Crystal record: La2CoIrO6 (P21/c)

The starting structure is Materials Project mp-18862.

VASP relaxed the atoms and the lattice in PBE+U, with PBE PAW potentials (O, Co, La, Ir), a 520 eV cutoff, Gaussian smearing of 0.05 eV, U = 3.32 eV on Co d and 5×4×3 k-points along the computed cell's own vectors. r2SCAN was run once at that geometry, with no U, from the same starting spins. The spins are collinear and spin–orbit coupling is left out, so no moment has an orbital part. An atom's moment is the part within a sphere round it, so the atoms' moments needn't add up to the cell's. In a test, such moments on V to Ni lay typically 0.2 to 0.4 μB from measured ordered moments. In a test, a search of spin orders like the one below ended with antiparallel spins for three in four known antiferromagnets, and with parallel ones for seven in eight ferromagnets.

Computing times, on virtual CPUs of a shared Intel Xeon server
Method | k-points | Work | Runs | Total CPU time
PBE+U (VASP) | 5×4×3 | 1 cell of 20 atoms, relaxed | 17 | 24 h
r2SCAN (VASP) | 5×4×3 | 1 cell of 20 atoms, fixed geometry | 1 | 9.7 h
A total includes any relaxation, mostly from another method's geometry, and further runs for band edges, spin states, other properties or references, whose cells and meshes can differ.

In a metal, r2SCAN tends to overstate moments. The PBE+U formation energy is against the pure elements, each relaxed by the same method but with no U on Co. It includes the fitted corrections of Wang et al. (2021) that the Materials Project uses: −0.687 eV for each O and −1.638 eV for each Co. In a test on known compounds, such values lay typically 0.05 eV per atom from measured enthalpies, and over 0.18 in one case of ten. It doesn't show whether the crystal is stable against other compounds.

The crystal is monoclinic (P21/c). Its 20-atom cell in fractional coordinates:
a, b, c = 5.519, 5.871, 9.619 Å; α, β, γ = 90°, 124.67°, 90°
O 0.2356 0.2028 0.0462
O 0.2356 0.2945 0.5462
O 0.763 0.7945 0.9518
O 0.8415 0.4707 0.7512
O 0.6523 0.1966 0.4506
O 0.3463 0.8007 0.5475
O 0.8415 0.0266 0.2512
O 0.1572 0.5266 0.2469
O 0.763 0.7028 0.4518
O 0.1572 0.9707 0.7469
O 0.6523 0.3007 0.9506
O 0.3463 0.6966 0.0475
Co 0.4993 0.4987 0.499
Co 0.4993 0.9987 0.999
La 0.7301 0.0603 0.7474
La 0.7301 0.437 0.2474
La 0.2685 0.937 0.2506
La 0.2685 0.5603 0.7506
Ir 0.9993 0.9987 0.499
Ir 0.9993 0.4987 0.999

Spin moments in μB, in the same order of atoms:
PBE+U: 0.08 0.08 0.08 0.10 0.08 0.08 0.10 0.10 0.08 0.10 0.08 0.08 2.70 2.70 0.01 0.01 0.01 0.01 0.62 0.62
r2SCAN: 0.09 0.09 0.09 0.12 0.09 0.09 0.12 0.12 0.09 0.12 0.09 0.09 2.70 2.70 0.00 0.00 0.00 0.00 0.64 0.64

Net spin moment of the 20-atom cell: PBE+U gives 7.93 μB, r2SCAN gives 8.00 μB
Formation energy: PBE+U gives −2.587 eV/atom
Volume: PBE+U gives 12.82 Å³ per atom

In PBE+U the state given has parallel spins, and no gap or one of under 0.1 eV. Its spins started with sizes of 4 μB on Co and 1 μB on Ir. The crystal was first relaxed from a start with parallel spins, and two other patterns of signs were then tried at that geometry. The first state was taken further. The nearest other had antiparallel spins that cancel, and lay within 1 meV per atom of Co or Ir of it, above or below. So small a difference leaves the true order open. While the symmetry was kept, the lowest of these states had partly filled d levels and no gap. So it was relaxed again with no symmetry, which lets the d orbitals fill otherwise. That lowered it by 40 meV per atom, and gave the structure and values here. The orders weren't compared again. Any distortions of under 0.02 Å were then averaged out.